Co6PtNi (P-6m2)

The starting structure is that of Co3Ni (P6_3/mmc), with 1/2 of the Ni replaced by Pt in one ordered arrangement.

Structure relaxed by PBEsol in the program VASP. Also run on that structure: r2SCAN (VASP). Relaxed separately: the machine-learned potential SevenNet-l3i5.

Computing times, on virtual CPUs of a shared AMD EPYC server
Method | k-points | One run
PBEsol (VASP) | 9×9×10 | 4.4 min on 2 CPUs
r2SCAN (VASP) | 9×9×10 | 4.5 min on 8 CPUs
SevenNet-l3i5 | n/a | 1.1 s on 1 CPU
One run is the wall time to compute the 8-atom cell from scratch, at fixed geometry with those k-points, plus any analysis of its bands, orbitals and charges, which differs between methods.

The density of states is a broadened average over interpolated bands, and can be 20% or more from the value at the Fermi level itself. The spins were started parallel, and another order may lie lower. The k-mesh alone can make changes of about 3% in the density of states, so its trend here is hardly resolved.

data_Co6PtNi
_symmetry_space_group_name_H-M 'P-6m2'
_symmetry_Int_Tables_number 187
_cell_length_a 5.031
_cell_length_b 5.031
_cell_length_c 4.032
_cell_angle_alpha 90
_cell_angle_beta 90
_cell_angle_gamma 120
loop_
_atom_site_label
_atom_site_fract_x
_atom_site_fract_y
_atom_site_fract_z
Co1 0.1585 0.3171 0
Co2 0.332 0.166 0.5
Ni1 0.6667 0.3333 0
Pt1 0.3333 0.6667 0.5

Formation energy (eV/atom): PBEsol gives −0.037, SevenNet-l3i5 gives −0.021
Spin moment per atom (μB): PBEsol gives 1.36, r2SCAN gives 1.48
Volume per atom (Å³): PBEsol gives 11.05, SevenNet-l3i5 gives 11.51
Bulk modulus (GPa): SevenNet-l3i5 gives 186
Density of states at E_F (states/eV per atom): PBEsol gives 0.70, r2SCAN gives 0.53

It has no band gap in PBEsol, and the states at the Fermi level are mainly Co d.

At 0 K, SevenNet-l3i5 finds no imaginary vibration in a supercell of 64 atoms.